Relaxed structures: MgCdI4

Sheets with different numbers of (100) layers were taken from layered MgCdI4, stacked as in the bulk. Indices refer to the conventional cell of the ordered crystal (C2/m). On the hexagonal axes of the simpler crystal in which Mg and Cd aren't told apart, (100) is of the type {0001}. Each sheet stands free in vacuum, and its atoms and in-plane lattice relaxed.

A sheet of MgCdI4 (C2/m), 1 layer, relaxed in PBE+D3(BJ):
6
Lattice="4.1871 0 0 0 7.2633 0 0 0 16.4285" pbc="T T F"
I 2.094 1.159 6.517
I 0 4.894 6.491
Mg 0 0 8.214
Cd 2.094 3.632 8.214
I 0 2.369 9.938
I 2.094 6.104 9.912

A sheet of MgCdI4 (C2/m), 2 layers, relaxed in PBE+D3(BJ):
12
Lattice="4.1846 0 0 0 7.2598 0 0 0 23.2618" pbc="T T F"
I 2.092 1.163 6.507
I 0 4.898 6.48
Mg 0 0.004 8.203
Cd 2.092 3.636 8.205
I 0 2.372 9.92
I 2.092 6.106 9.899
I 2.092 1.26 13.342
I 0 4.786 13.362
Mg 2.092 3.629 15.058
Cd 0 7.256 15.057
I 0 2.469 16.755
I 2.092 5.994 16.781

A sheet of MgCdI4 (C2/m), 4 layers, relaxed in PBE+D3(BJ):
24
Lattice="4.1837 0 0 0 7.2584 0 0 0 36.9283" pbc="T T F"
I 2.092 1.164 6.502
I 0 4.898 6.475
Mg 0 0.005 8.198
Cd 2.092 3.638 8.2
I 0 2.374 9.915
I 2.092 6.107 9.895
I 2.092 1.266 13.33
I 0 4.79 13.351
Cd 0 0.004 15.045
Mg 2.092 3.633 15.045
I 0 2.475 16.739
I 2.092 6 16.759
I 2.092 1.161 20.189
I 0 4.895 20.169
Mg 0 0.003 21.884
Cd 2.092 3.632 21.884
I 0 2.37 23.598
I 2.092 6.104 23.578
I 2.092 1.262 27.014
I 0 4.788 27.034
Mg 2.092 3.631 28.73
Cd 0 7.257 28.729
I 0 2.472 30.427
I 2.092 5.996 30.453
